Relaxed structures: TaW

The outermost plane of Ta on both faces of a (010) film of TaW was replaced by Ti, Nb or Mo. The film has 8 atoms in its cell. They relaxed, at the in-plane lattice that an earlier step gave it.

A (010) film of TaW, about 9 Å thick ({110} on the underlying cubic axes), relaxed in PBEsol (Quantum ESPRESSO):
8
Lattice="4.5078 0 0 0 3.2058 0 0 0 19.8608" pbc="T T F"
Ta 0 1.603 6.486
W 2.254 0 6.652
Ta 0 0 8.772
W 2.254 1.603 8.792
W 2.254 0 11.069
Ta 0 1.603 11.089
W 2.254 1.603 13.209
Ta 0 0 13.375

A (010) film of TaW, about 9 Å thick ({110} on the underlying cubic axes), with Ti for the outermost Ta, relaxed in PBEsol (Quantum ESPRESSO):
8
Lattice="4.5078 0 0 0 3.2058 0 0 0 19.8966" pbc="T T F"
Ti 0 1.603 6.576
W 2.254 0 6.727
Ta 0 0 8.793
W 2.254 1.603 8.805
W 2.254 0 11.091
Ta 0 1.603 11.104
W 2.254 1.603 13.17
Ti 0 0 13.32

A (010) film of TaW, about 9 Å thick ({110} on the underlying cubic axes), with Nb for the outermost Ta, relaxed in PBEsol (Quantum ESPRESSO):
8
Lattice="4.5078 0 0 0 3.2058 0 0 0 19.8966" pbc="T T F"
Nb 0 1.603 6.495
W 2.254 0 6.687
Ta 0 0 8.785
W 2.254 1.603 8.815
W 2.254 0 11.082
Ta 0 1.603 11.111
W 2.254 1.603 13.21
Nb 0 0 13.402

A (010) film of TaW, about 9 Å thick ({110} on the underlying cubic axes), with Mo for the outermost Ta, relaxed in PBEsol (Quantum ESPRESSO):
8
Lattice="4.5078 0 0 0 3.2058 0 0 0 19.8966" pbc="T T F"
Mo 0 1.603 6.611
W 2.254 0 6.699
Ta 0 0 8.776
W 2.254 1.603 8.826
W 2.254 0 11.071
Ta 0 1.603 11.12
W 2.254 1.603 13.197
Mo 0 0 13.286
